Relaxed structures: YbH2

In YbH2, one Yb atom in 16 was replaced by Gd or Lu. All runs used one cell of 48 atoms, in which the atoms and the lattice relaxed.

YbH2 (Pnma), relaxed in PBEsol (VASP):
{"group": "Pnma", "cell": {"a": 5.628, "b": 3.48, "c": 6.555}, "sites": [["H", "4c", 0.0259, 0.25, 0.8141], ["H", "4c", 0.1494, 0.25, 0.4283], ["Yb", "4c", 0.2393, 0.75, 0.6112]]}

Lu substituting for Yb in YbH2 (Pnma), 1 in 16, relaxed in PBEsol (VASP):
48
Lattice="-5.5518 0 -6.5449 5.5594 0 -6.5518 5.5556 -6.9823 -0.0034" pbc="T T T"
H 5.775 -5.996 -11.78
H 2.942 -2.64 -11.076
Yb 1.354 -4.364 -10.544
Yb 1.35 -0.88 -10.52
H 4.826 -4.364 -10.289
H -0.867 -0.868 -10.314
H 6.421 -6.03 -9.403
H 0.872 -2.626 -9.346
Yb 4.202 -6.109 -9.102
Yb 4.202 -2.618 -9.102
H 2.649 -4.364 -8.568
H -2.918 -0.885 -8.556
H 2.638 -0.861 -8.559
H -0.141 -4.364 -7.779
H 5.416 -4.364 -7.791
H -0.128 -0.862 -7.836
Yb 1.433 -6.102 -7.261
Yb 6.987 -6.118 -7.27
Yb 1.433 -2.626 -7.261
Yb 6.987 -2.61 -7.27
H 3.621 -6.107 -7.01
H 9.193 -6.085 -7.047
H -1.918 -2.643 -7.04
H 3.621 -2.621 -7.01
H 7.48 -4.364 -6.1
H -3.636 -0.861 -6.058
H 1.92 -0.885 -6.061
H 1.922 -4.364 -5.995
Yb -1.426 -0.887 -5.861
Yb 4.129 -0.859 -5.864
Yb -1.441 -4.364 -5.82
Yb 4.15 -4.364 -5.83
H 5.698 -6.116 -5.298
H 5.698 -2.612 -5.298
H 0.216 -2.732 -5.229
H 8.493 -6.087 -4.531
H 2.828 -5.985 -4.471
H 2.828 -2.743 -4.471
Lu 1.336 -4.364 -4.011
Yb 1.347 -0.866 -3.972
H 4.74 -4.364 -3.753
H -0.871 -0.877 -3.765
H 0.862 -2.698 -2.851
H 6.424 -6.101 -2.801
Yb 4.222 -6.102 -2.579
Yb 4.222 -2.626 -2.579
H 2.558 -4.364 -2.182
H -0.132 -0.883 -1.288
